Relaxed structures: LaAl2Pb2

One point defect at a time was put into LaAl2Pb2: Al vacancy; Al-on-Pb antisite. The perfect cell has 30 atoms. Its lattice was held, and the atoms relaxed.

A neutral Al vacancy in LaAl2Pb2 (P-3m1), 30-atom cell, relaxed in PBE (VASP):
{"group": "P31m", "cell": {"a": 8.6, "c": 13.589}, "sites": [["Al", "1a", 0, 0, 0.3798], ["Al", "2b", "1/3", "2/3", 0.368], ["Al", "2b", "1/3", "2/3", 0.8597], ["Al", "3c", 0, 0.3279, 0.6459], ["Al", "3c", 0, 0.3315, 0.1264], ["La", "3c", 0, 0.658, 0.4996], ["La", "3c", 0, 0.6671, 0.9966], ["Pb", "1a", 0, 0, 0.1609], ["Pb", "1a", 0, 0, 0.6241], ["Pb", "2b", "1/3", "2/3", 0.1545], ["Pb", "2b", "1/3", "2/3", 0.6472], ["Pb", "3c", 0, 0.3172, 0.8592], ["Pb", "3c", 0, 0.3298, 0.3413]]}

A neutral Al-on-Pb antisite in LaAl2Pb2 (P-3m1), 30-atom cell, relaxed in PBE (VASP):
{"group": "P31m", "cell": {"a": 8.6, "c": 13.589}, "sites": [["Al", "1a", 0, 0, 0.3825], ["Al", "1a", 0, 0, 0.6239], ["Al", "1a", 0, 0, 0.822], ["Al", "2b", "1/3", "2/3", 0.3725], ["Al", "2b", "1/3", "2/3", 0.8592], ["Al", "3c", 0, 0.3118, 0.6453], ["Al", "3c", 0, 0.3326, 0.1291], ["La", "3c", 0, 0.6647, 0.5038], ["La", "3c", 0, 0.6688, 0.9991], ["Pb", "1a", 0, 0, 0.1645], ["Pb", "2b", "1/3", "2/3", 0.157], ["Pb", "2b", "1/3", "2/3", 0.6487], ["Pb", "3c", 0, 0.3316, 0.3437], ["Pb", "3c", 0, 0.3317, 0.8564]]}
